Computed properties of TiRuCoGa (F-43m)

This crystal was built from TiFeCoGa (F-43m) by replacing Fe by Ru.

Structure relaxed by r2SCAN in our DFT code. Also run on that structure: RPA@r2SCAN (VASP). Relaxed separately: PBEsol (our DFT code) and the machine-learned potential SevenNet-0.

Computing times, on virtual CPUs of a shared AMD EPYC server
Method | k-points | One run
r2SCAN (our DFT code) | 11×11×11 | 28 s on 1 CPU
r2SCAN (GPAW) | 11×11×11 | not given
PBEsol (our DFT code) | 11×11×11 | 19 s on 1 CPU
r2SCAN (our DFT code, second run) | 11×11×11 | 18 s on 1 CPU
HSE06 (our DFT code) | 9×9×9 | 32 s on 4 CPUs
HSEsol (our DFT code) | 9×9×9 | 25 s on 4 CPUs
RPA@r2SCAN (VASP) | n/a | not given
SevenNet-0 | n/a | under 1 s on 1 CPU
PBEsol+DMFT (w2dynamics) | 18×18×18 | not given
One run is the wall time to compute the 4-atom cell from scratch, at fixed geometry with those k-points, plus any analysis of its bands, orbitals and charges, which differs between methods. The RPA's time for a cell covers about twenty starts of its program, on the primitive cell and several k-meshes, which count as one run. DMFT's k-points and times are for primitive cells, which can have fewer atoms, and one run covers its bands and all the iterations of its loop.

The properties listed below are for a state with no moment on Co. The RPA's numerical error is about 5 meV per atom in a crystal with a clear gap and 15 in one without, or at times three times that, so it doesn't resolve smaller differences. Its formation energies count from magnetic elements whose own energies can be 0.1 to 0.2 eV per atom off. The density of states is a broadened average over interpolated bands, and can be 20% or more from the value at the Fermi level itself.

{"space_group": "F-43m (No. 216)", "abc_angstrom": [5.921, 5.921, 5.921], "angles": [90, 90, 90], "sites": [["Ti", "4a", 0, 0, 0], ["Ru", "4c", 0.25, 0.25, 0.25], ["Co", "4d", 0.25, 0.25, 0.75], ["Ga", "4b", 0, 0, 0.5]]}

At 0 K, r2SCAN finds no imaginary vibration at the zone centre.

Formation energy (eV/atom): r2SCAN gives −0.613, PBEsol gives −0.620, RPA@r2SCAN gives −0.608, SevenNet-0 gives −0.611
Volume per atom (Å³): r2SCAN gives 12.97, PBEsol gives 12.81, SevenNet-0 gives 13.46
Bulk modulus (GPa): PBEsol gives 223, SevenNet-0 gives 203
Density of states at E_F (states/eV per atom): r2SCAN gives 0.11, PBEsol gives 0.14
Shear modulus (GPa): PBEsol gives 112, SevenNet-0 gives 52
Debye temperature from elasticity (K): PBEsol gives 500, SevenNet-0 gives 350
Highest phonon at Γ (cm⁻¹): r2SCAN gives 265, PBEsol gives 258, SevenNet-0 gives 192

It has no band gap in r2SCAN, and the states at the Fermi level are mainly Co d and Ru d. Dynamical mean-field theory (PBEsol+DMFT in w2dynamics; U = 7.3 eV and J = 0.88 eV on Co d; U = 4.7 eV and J = 0.62 eV on Ru d; U = 3.7 eV and J = 0.57 eV on Ti d) describes the paramagnet at 600 K. Such results depend on U and J. The paramagnet is a Fermi liquid. It has a mass enhancement of 1.3 and no large unscreened d moment.